Relaxed structures: Sr2B2S5

In Sr2B2S5, one S atom in 20 (site 5 of 5) was replaced by P or Sb. All runs used one cell of 36 atoms, in which the atoms and the lattice relaxed.

Sr2B2S5 (P1), relaxed in HSE06:
36
Lattice="7.955 -5.6266 -0.0182 -7.0658 -3.1678 -7.281 -0.1882 8.0952 -7.2857" pbc="T T T"
Sr 0.698 -0.698 -14.576
S -4.653 -0.087 -11.596
S 1.044 -0.085 -11.606
Sr -5.556 2.825 -11.43
Sr 0.141 2.828 -11.441
B -5.63 -0.649 -10.198
B 0.066 -0.646 -10.209
B -2.192 4.983 -10.201
S -0.525 -2.331 -10.056
S -2.783 3.298 -10.048
S 0.001 0.726 -8.958
S -2.257 6.355 -8.95
S -5.696 0.724 -8.948
B 1.183 -4.95 -7.462
B -1.075 0.679 -7.454
B 4.622 0.681 -7.464
Sr -1.372 -3.164 -7.282
Sr 4.325 -3.162 -7.293
Sr 2.067 2.468 -7.285
S -0.206 -6.027 -7.134
S -2.464 -0.398 -7.126
S 3.233 -0.396 -7.137
S 0.975 5.233 -7.129
S 1.555 -3.585 -6.36
S -0.703 2.044 -6.352
S 4.994 2.047 -6.362
S -4.142 -3.587 -6.35
S -1.026 -2.551 -4.313
S 4.671 -2.549 -4.323
Sr 3.768 0.364 -4.157
Sr -1.929 0.361 -4.147
B 3.693 -3.11 -2.925
S 3.102 -4.795 -2.773
S 0.844 0.834 -2.765
S 3.628 -1.738 -1.675
B 2.552 -1.785 -0.17

Sr2B2S5 (P1), relaxed in PBEsol:
36
Lattice="7.8282 -5.6166 -0.0839 -6.8055 -3.0385 -7.0708 -0.1651 8.0241 -7.2041" pbc="T T T"
S -4.371 0.029 -11.367
S 1.204 -0.014 -11.442
Sr 0.197 2.824 -11.268
Sr -5.378 2.867 -11.193
B 0.204 -0.587 -10.061
B -2.05 4.987 -10.052
B -5.37 -0.544 -9.986
S -0.361 -2.283 -9.903
S -2.615 3.291 -9.894
S 0.079 0.79 -8.822
S -2.175 6.364 -8.814
S -5.495 0.833 -8.747
B 4.585 0.666 -7.383
B 1.265 -4.865 -7.317
B -0.989 0.709 -7.308
Sr 2.112 2.462 -7.216
Sr -1.208 -3.069 -7.15
Sr -6.782 -3.027 -7.074
S 3.184 -0.413 -7.093
Sr -3.462 2.505 -7.141
S 0.93 5.161 -7.084
S -0.136 -5.944 -7.026
S -2.39 -0.37 -7.017
S 4.977 2.01 -6.256
S 1.656 -3.522 -6.189
S -0.598 2.052 -6.181
S -3.918 -3.479 -6.114
S 4.689 -2.507 -4.305
S -0.885 -2.464 -4.229
Sr 3.682 0.332 -4.131
Sr -1.892 0.374 -4.055
B 3.69 -3.079 -2.924
S 3.124 -4.776 -2.765
S 0.87 0.798 -2.757
S 3.564 -1.703 -1.685
B 2.497 -1.784 -0.171

P substituting for S (site 5 of 5) in Sr2B2S5 (P1), 1 in 20, spin-polarized, relaxed in HSE06:
36
Lattice="8.0734 -5.589 0.0239 -7.1708 -3.0971 -7.2541 -0.2034 8.0787 -7.32" pbc="T T T"
Sr 0.687 -0.583 -14.519
S 1.036 -0.063 -11.559
S -4.711 -0.033 -11.56
Sr -5.633 2.859 -11.427
Sr 0.127 2.818 -11.326
B 0.025 -0.639 -10.188
B -5.717 -0.545 -10.157
B -2.191 4.967 -10.226
S -0.615 -2.303 -10.083
S -2.784 3.288 -10.038
S -5.809 0.88 -8.961
S -2.261 6.365 -9.002
S 0.001 0.71 -8.911
B 4.717 0.747 -7.487
B 1.207 -4.681 -7.407
B -1.088 0.685 -7.417
Sr -1.496 -3.16 -7.32
Sr -3.64 2.445 -7.255
Sr 2.089 2.46 -7.278
S 3.347 -0.359 -7.161
S 0.956 5.21 -7.15
S -2.5 -0.368 -7.104
S -0.085 -5.86 -6.948
P 1.466 -3.148 -6.418
S 5.043 2.13 -6.395
S -4.249 -3.518 -6.311
S -0.695 2.049 -6.322
S -1.01 -2.57 -4.319
S 4.751 -2.558 -4.271
Sr 3.821 0.371 -4.186
Sr -1.908 0.355 -4.137
B 3.723 -3.119 -2.907
S 3.135 -4.803 -2.756
S 0.846 0.877 -2.726
S 3.605 -1.732 -1.678
B 2.541 -1.784 -0.16

P substituting for S (site 5 of 5) in Sr2B2S5 (P1), 1 in 20, spin-polarized, relaxed in PBEsol:
36
Lattice="7.9415 -5.607 -0.0187 -6.8872 -2.9208 -7.0107 -0.2068 8.0397 -7.2435" pbc="T T T"
S 1.202 0.056 -11.357
S -4.408 0.16 -11.267
Sr 0.197 2.862 -11.155
Sr -5.473 2.967 -11.148
B -2.042 5.008 -10.085
B 0.162 -0.534 -10.012
S -0.442 -2.216 -9.909
B -5.435 -0.372 -9.884
S -2.611 3.322 -9.891
S -2.186 6.407 -8.87
S 0.067 0.821 -8.751
S -5.614 1.054 -8.699
B 4.651 0.727 -7.401
B 1.276 -4.577 -7.169
Sr -1.323 -3.032 -7.169
B -1.006 0.747 -7.244
Sr 2.125 2.485 -7.191
S 3.258 -0.373 -7.125
Sr -3.465 2.526 -7.121
S 0.879 5.155 -7.096
Sr 1.069 -8.497 -7.013
S -2.431 -0.307 -6.97
S -0.045 -5.769 -6.811
S 4.995 2.076 -6.268
P 1.573 -3.072 -6.144
S -0.588 2.084 -6.121
S -4 -3.382 -6.031
S -0.828 -2.457 -4.23
S 4.774 -2.506 -4.232
Sr 3.678 0.33 -4.151
Sr -1.879 0.396 -4.028
B 3.724 -3.089 -2.892
S 3.2 -4.796 -2.723
S 0.882 0.854 -2.708
S 3.5 -1.689 -1.698
B 2.475 -1.793 -0.151

P substituting for S (site 5 of 5) in Sr2B2S5 (P1), 1 in 20, spin-polarized, relaxed in r2SCAN:
36
Lattice="8.0619 -5.6562 -0.035 -7.0066 -2.9877 -7.1015 -0.1909 8.1163 -7.3116" pbc="T T T"
S 1.214 0.014 -11.469
S -4.497 0.097 -11.393
Sr 0.211 2.873 -11.267
Sr -5.526 2.961 -11.279
B -2.086 5.046 -10.166
B 0.168 -0.567 -10.122
S -0.446 -2.244 -10.009
B -5.53 -0.423 -10.008
S -2.658 3.36 -9.967
S -2.228 6.453 -8.953
S 0.064 0.794 -8.859
S -5.704 1.008 -8.822
B 4.736 0.741 -7.491
B -1.021 0.737 -7.354
B 1.3 -4.653 -7.314
Sr 2.152 2.499 -7.266
Sr -1.361 -3.083 -7.243
S 3.352 -0.365 -7.207
Sr -3.527 2.536 -7.181
S 0.935 5.217 -7.198
Sr 1.056 -8.61 -7.107
S -2.446 -0.316 -7.08
S -0.018 -5.834 -6.917
S 5.078 2.099 -6.369
P 1.589 -3.149 -6.289
S -4.088 -3.462 -6.153
S -0.606 2.073 -6.229
S 4.848 -2.555 -4.259
S -0.89 -2.518 -4.249
Sr 3.781 0.339 -4.191
Sr -1.887 0.382 -4.075
B 3.784 -3.124 -2.922
S 3.231 -4.822 -2.756
S 0.894 0.877 -2.723
S 3.565 -1.724 -1.719
B 2.515 -1.809 -0.182

Sb substituting for S (site 5 of 5) in Sr2B2S5 (P1), 1 in 20, spin-polarized, relaxed in HSE06:
36
Lattice="8.3799 -5.3906 -0.0032 -7.5175 -3.1408 -7.2198 -0.0919 7.9266 -7.2902" pbc="T T T"
S -4.921 -0.205 -11.459
S 1.063 -0.215 -11.506
Sr -5.572 2.745 -11.417
Sr 0.219 2.699 -11.248
B -2.232 4.786 -10.172
B 0.002 -0.744 -10.143
B -5.98 -0.641 -10.056
S -0.778 -2.338 -10.042
S -2.838 3.119 -9.954
S -2.214 6.221 -8.984
S 0.076 0.609 -8.868
S -6.028 0.809 -8.873
B 5.033 0.889 -7.531
B 1.22 -4.479 -7.408
B -1.066 0.676 -7.421
Sr -1.724 -3.227 -7.332
S 3.692 -0.261 -7.206
Sr -3.748 2.297 -7.194
Sr 2.184 2.38 -7.238
Sr 8.2 2.521 -7.23
S -2.476 -0.378 -7.09
S 1.18 5.158 -7.099
S -0.015 -5.7 -6.921
S 5.286 2.297 -6.46
S -4.537 -3.391 -6.368
S -0.701 2.094 -6.379
Sb 1.431 -2.594 -6.325
S -1.212 -2.653 -4.346
Sr 4.175 0.374 -4.262
S 4.928 -2.632 -4.214
Sr -1.713 0.318 -4.192
B 3.786 -3.115 -2.895
S 3.041 -4.725 -2.735
S 0.828 0.872 -2.65
S 3.696 -1.677 -1.714
B 2.621 -1.657 -0.203

Sb substituting for S (site 5 of 5) in Sr2B2S5 (P1), 1 in 20, spin-polarized, relaxed in PBEsol:
36
Lattice="8.0921 -5.5538 0.0269 -7.0047 -2.8019 -6.9038 -0.1804 8.0651 -7.3073" pbc="T T T"
Sr 0.905 -0.261 -14.154
S 1.241 0.174 -11.282
S -4.479 0.294 -11.121
Sr 0.24 2.982 -11.058
Sr -5.515 3.092 -11.087
B -2.084 5.038 -10.114
B 0.173 -0.444 -9.967
S -0.451 -2.118 -9.902
S -2.609 3.346 -9.875
B -5.515 -0.213 -9.73
S -2.124 6.451 -8.911
S 0.1 0.891 -8.691
S 2.413 -4.322 -8.517
B 4.827 0.877 -7.434
Sr -1.451 -2.999 -7.196
S 3.437 -0.249 -7.216
B -0.961 0.801 -7.181
Sr 2.208 2.53 -7.186
S 0.911 5.163 -7.151
Sr -3.385 2.597 -7.097
B 1.326 -4.32 -7
S -2.414 -0.227 -6.937
S 0.054 -5.562 -6.666
S 5.102 2.227 -6.289
S -0.517 2.124 -6.053
S -4.104 -3.268 -5.953
Sb 1.589 -2.499 -5.805
S -1.021 -2.462 -4.279
Sr 3.739 0.357 -4.212
S 4.939 -2.48 -4.136
Sr -1.847 0.424 -3.996
B 3.783 -3.079 -2.882
S 3.309 -4.794 -2.68
S 0.908 0.901 -2.663
S 3.395 -1.641 -1.779
B 2.451 -1.783 -0.178

Sb substituting for S (site 5 of 5) in Sr2B2S5 (P1), 1 in 20, spin-polarized, relaxed in r2SCAN:
36
Lattice="8.2396 -5.5697 -0.0084 -7.1852 -2.9313 -7.0284 -0.1444 8.0989 -7.3431" pbc="T T T"
Sr 0.885 -0.377 -14.342
S 1.226 0.056 -11.416
S -4.619 0.136 -11.286
Sr 0.251 2.923 -11.188
Sr -5.584 3 -11.232
B -2.136 5.016 -10.163
B 0.159 -0.539 -10.086
S -0.493 -2.2 -10.005
B -5.662 -0.361 -9.893
S -2.687 3.331 -9.93
S -2.168 6.445 -8.964
S 0.102 0.807 -8.807
S 2.439 -4.487 -8.705
B 4.941 0.893 -7.509
Sr -1.526 -3.085 -7.265
S 3.574 -0.246 -7.251
B -0.991 0.765 -7.312
Sr 2.23 2.505 -7.26
B 1.324 -4.443 -7.212
S 1.008 5.209 -7.224
S -2.437 -0.268 -7.057
Sr -3.507 2.541 -7.145
S 0.052 -5.665 -6.822
S 5.211 2.27 -6.398
S -0.566 2.106 -6.196
S -4.252 -3.37 -6.111
Sb 1.573 -2.591 -6.06
S -1.081 -2.55 -4.283
S 5.012 -2.546 -4.175
Sr 3.909 0.366 -4.237
Sr -1.841 0.383 -4.063
B 3.856 -3.122 -2.908
S 3.301 -4.814 -2.74
S 0.912 0.896 -2.689
S 3.535 -1.687 -1.768
B 2.52 -1.778 -0.203
